Computed properties of TiW2Re4 (I4mm)

TiW2Re4 was modelled from NbW2Mo4 (I4mm; itself made from Mo by substitution) by replacing Mo by Re, then replacing Nb by Ti.

Method
r2SCAN: meta-GGA DFT (VASP), gave the structure
PBEsol: plane-wave DFT (VASP), relaxed for itself
PET-MAD-S 1.6: machine-learned potential, relaxed for itself
SCAN+rVV10: meta-GGA DFT (VASP), relaxed for itself

Computing times, on virtual CPUs of a shared Intel Xeon server
Method | k-points | One run
r2SCAN (VASP) | 11×11×11 | not given
PBEsol (VASP) | 11×11×11 | not given
r2SCAN+rVV10 (VASP) | 11×11×11 | not given
SCAN+rVV10 (VASP) | 11×11×11 | not given
PET-MAD-S 1.6 | n/a | under 1 s on 1 CPU
PBEsol+DMFT (w2dynamics) | 12×12×12 | 15 min on 8 CPUs
One run is the wall time to compute the 7-atom cell from scratch, at fixed geometry with those k-points, plus any analysis of its bands, orbitals and charges, which differs between methods. DMFT's k-points and times are for primitive cells, which can have fewer atoms, and one run covers its bands and all the iterations of its loop.

SCAN+rVV10 is the meta-GGA SCAN with nonlocal correlation for dispersion forces. The density of states is a broadened average over interpolated bands, and can be 20% or more from the value at the Fermi level itself.

Structure
The crystal is tetragonal (I4mm). Its primitive cell in JSON:
{"lattice_angstrom": [[0.0, -3.1055, 0.0], [-3.1055, 0.0, 0.0], [1.5527, -1.5527, -11.0666]], "species": ["Ti", "Re", "Re", "Re", "Re", "W", "W"], "fractional": [[0.8583, 0.1417, 0.2833], [0.9973, 0.0027, 0.0054], [0.5743, 0.4257, 0.8513], [0.7152, 0.2848, 0.5696], [0.4293, 0.5707, 0.1414], [0.1406, 0.8594, 0.7189], [0.285, 0.715, 0.4301]]}

Properties
Property | Method and value
Formation energy (eV/atom) | r2SCAN gives −0.053, PBEsol gives −0.012, PET-MAD-S 1.6 gives −0.063, SCAN+rVV10 gives −0.080
Volume per atom (Å³) | r2SCAN gives 15.25, PBEsol gives 15.00, PET-MAD-S 1.6 gives 15.20, SCAN+rVV10 gives 14.90
Bulk modulus (GPa) | PET-MAD-S 1.6 gives 233
Density of states at E_F (states/eV per atom) | r2SCAN gives 0.73, PBEsol gives 0.80, SCAN+rVV10 gives 0.72

It has no band gap in r2SCAN, and the states at the Fermi level are mainly Re d and W d. Dynamical mean-field theory (PBEsol+DMFT in w2dynamics; U = 3.7 eV and J = 0.57 eV on Ti d) describes the paramagnet at 600 K. Such results depend on U and J. The paramagnet is a Fermi liquid. It has a mass enhancement of 1.0 and no large unscreened d moment.

Stability
At 0 K, PET-MAD-S 1.6 finds a vibration that is very soft or unstable.